Computed properties of Ni3Pt5GeSi3 (Pm)

Ni3Pt5GeSi3 was modelled from Ni8GeSi3 (Pm; itself made from Ni2Si by substitution) by replacing 62.5% of the Ni by Pt in an ordered pattern.

Method
Structure relaxed by PBE in the program VASP. Relaxed separately: the machine-learned potential PET-OMat-S.

Computing times, on virtual CPUs of a shared server
Method | k-points | One run
PBE (VASP) | 6×8×4 | 2.6 min on 4 CPUs
revTPSS (VASP) | 6×8×4 | 4.6 min on 12 CPUs
PET-OMat-S | n/a | under 1 s on 1 CPU
One run is the wall time to compute the 12-atom cell from scratch, at fixed geometry with those k-points, plus any analysis of its bands, orbitals and charges, which differs between methods.

The cell's proportions changed by 27% as it relaxed. The density of states is a broadened average over interpolated bands, and can be 20% or more from the value at the Fermi level itself. The properties listed below are for a state with no moment on Ni.

Structure
The crystal is monoclinic (Pm). Its primitive cell in extended XYZ format, in Å:
12
Lattice="6.2601 0 -0.0425 0 3.6356 0 -0.0488 0 7.525" pbc="T T T"
Si 1.536 0 4.616
Si 4.643 1.818 2.887
Si 4.695 0 6.642
Pt 2.985 0 2.663
Pt 2.255 0 6.788
Pt 4.085 1.818 0.585
Pt 5.362 0 4.42
Pt 0.786 1.818 3.161
Ni 3.274 1.818 4.899
Ni 6.095 0 1.022
Ni 0.057 1.818 6.384
Ge 1.495 1.818 0.827

Properties
Formation energy (eV/atom): PBE gives −0.502, PET-OMat-S gives −0.502
Volume per atom (Å³): PBE gives 14.27, PET-OMat-S gives 14.24
Bulk modulus (GPa): PET-OMat-S gives 169
Density of states within 0.4 eV of E_F (states/eV per atom): PBE gives 0.29

It has no band gap in PBE. Local-orbital LDA in the program SIESTA has no result, as it relaxes the crystal to another structure.

Stability
At 0 K, PET-OMat-S finds no imaginary vibration in a supercell of 48 atoms.